Relaxed structures: Y2Mn2O7

A uniaxial stress strained Y2Mn2O7 along [001]. Positive strain is tensile. The atoms and the rest of the lattice relaxed, so that the only stress is the imposed one.

Y2Mn2O7 (Fd-3m), -0.75% uniaxial strain along [001], spin-polarized, relaxed in PBEsol (Quantum ESPRESSO):
{"group": "I4_1/amd", "origin": 2, "cell": {"a": 6.984, "c": 9.782}, "sites": [["Mn", "8d", 0, 0, 0.5], ["O", "4a", 0, 0.25, 0.875], ["O", "8e", 0, 0.25, 0.172], ["O", "16g", 0.2032, 0.0468, 0.375], ["Y", "8c", 0, 0, 0]]}

Y2Mn2O7 (Fd-3m), -1.5% uniaxial strain along [001], spin-polarized, relaxed in PBEsol (Quantum ESPRESSO):
{"group": "I4_1/amd", "origin": 2, "cell": {"a": 7.0, "c": 9.708}, "sites": [["Mn", "8d", 0, 0, 0.5], ["O", "4a", 0, 0.25, 0.875], ["O", "8e", 0, 0.25, 0.172], ["O", "16g", 0.2032, 0.0468, 0.375], ["Y", "8c", 0, 0, 0]]}

Y2Mn2O7 (Fd-3m), -2.25% uniaxial strain along [001], spin-polarized, relaxed in PBEsol (Quantum ESPRESSO):
{"group": "I4_1/amd", "origin": 2, "cell": {"a": 7.015, "c": 9.634}, "sites": [["Mn", "8d", 0, 0, 0.5], ["O", "4a", 0, 0.25, 0.875], ["O", "8e", 0, 0.25, 0.1721], ["O", "16g", 0.2033, 0.0467, 0.375], ["Y", "8c", 0, 0, 0]]}

Y2Mn2O7 (Fd-3m), -2.25% uniaxial strain along [001], other dimensions held, spin-polarized, relaxed in PBEsol (Quantum ESPRESSO):
{"group": "I4_1/amd", "origin": 2, "cell": {"a": 6.969, "c": 9.634}, "sites": [["Mn", "8d", 0, 0, 0.5], ["O", "4a", 0, 0.25, 0.875], ["O", "8e", 0, 0.25, 0.172], ["O", "16g", 0.2034, 0.0466, 0.375], ["Y", "8c", 0, 0, 0]]}
